Relaxed structures: VPd

Films of VPd with (110) faces were cut to different thicknesses. Each has the bulk's composition, and bare surfaces. Indices refer to the conventional cell of the ordered crystal (P4/mmm). On the cubic axes of the simpler crystal in which V and Pd aren't told apart, (110) is of the type {100}. The in-plane lattice was held at the bulk's, and all atoms relaxed.

The (110) surface of VPd (P4/mmm), 3.8 Å film, relaxed in PBEsol (our DFT code):
4
Lattice="3.8733 0 0 0 3.7505 0 0 0 14.8753" pbc="T T F"
Pd 1.937 0 6.523
V 0 1.875 6.689
V 0 0 8.187
Pd 1.937 1.875 8.352

The (110) surface of VPd (P4/mmm), 3.8 Å film, relaxed in r2SCAN (VASP):
4
Lattice="3.9076 0 0 0 3.7747 0 0 0 14.8753" pbc="T T F"
Pd 1.954 0 6.51
V 0 1.887 6.683
V 0 0 8.192
Pd 1.954 1.887 8.366

The (110) surface of VPd (P4/mmm), 5.6 Å film, relaxed in PBEsol (our DFT code):
6
Lattice="3.8733 0 0 0 3.7505 0 0 0 16.7505" pbc="T T F"
Pd 1.937 0 6.503
V 0 1.875 6.708
V 0 0 8.375
Pd 1.937 1.875 8.375
V 0 1.875 10.043
Pd 1.937 0 10.247

The (110) surface of VPd (P4/mmm), 5.6 Å film, relaxed in r2SCAN (VASP):
6
Lattice="3.9076 0 0 0 3.7747 0 0 0 16.7505" pbc="T T F"
Pd 1.954 0 6.482
V 0 1.887 6.706
V 0 0 8.375
Pd 1.954 1.887 8.375
V 0 1.887 10.045
Pd 1.954 0 10.268

The (110) surface of VPd (P4/mmm), 7.5 Å film, spin-polarized, relaxed in PBEsol (our DFT code):
8
Lattice="3.8733 0 0 0 3.7505 0 0 0 18.6258" pbc="T T F"
Pd 1.937 0 6.498
V 0 1.875 6.624
V 0 0 8.366
Pd 1.937 1.875 8.363
Pd 1.937 0 10.262
V 0 1.875 10.26
V 0 0 12.002
Pd 1.937 1.875 12.128

The (110) surface of VPd (P4/mmm), 7.5 Å film, spin-polarized, relaxed in r2SCAN (VASP) (doubtful):
8
Lattice="3.9076 0 0 0 3.7747 0 0 0 18.6258" pbc="T T F"
V 0 1.887 6.269
Pd 1.954 0 6.355
V 0 0 8.307
Pd 1.954 1.887 8.315
Pd 1.954 0 10.31
V 0 1.887 10.319
Pd 1.954 1.887 12.27
V 0 0 12.357

The (110) surface of VPd (P4/mmm), 9.4 Å film, relaxed in PBEsol (our DFT code):
10
Lattice="3.8733 0 0 0 3.7505 0 0 0 20.501" pbc="T T F"
Pd 1.937 0 6.513
V 0 1.875 6.698
V 0 0 8.316
Pd 1.937 1.875 8.373
Pd 1.937 0 10.251
V 0 1.875 10.251
Pd 1.937 1.875 12.128
V 0 0 12.185
V 0 1.875 13.803
Pd 1.937 0 13.988

The (110) surface of VPd (P4/mmm), 9.4 Å film, relaxed in r2SCAN (VASP):
10
Lattice="3.9076 0 0 0 3.7747 0 0 0 20.501" pbc="T T F"
Pd 1.954 0 6.476
V 0 1.887 6.689
V 0 0 8.31
Pd 1.954 1.887 8.356
Pd 1.954 0 10.251
V 0 1.887 10.251
Pd 1.954 1.887 12.145
V 0 0 12.191
V 0 1.887 13.812
Pd 1.954 0 14.025
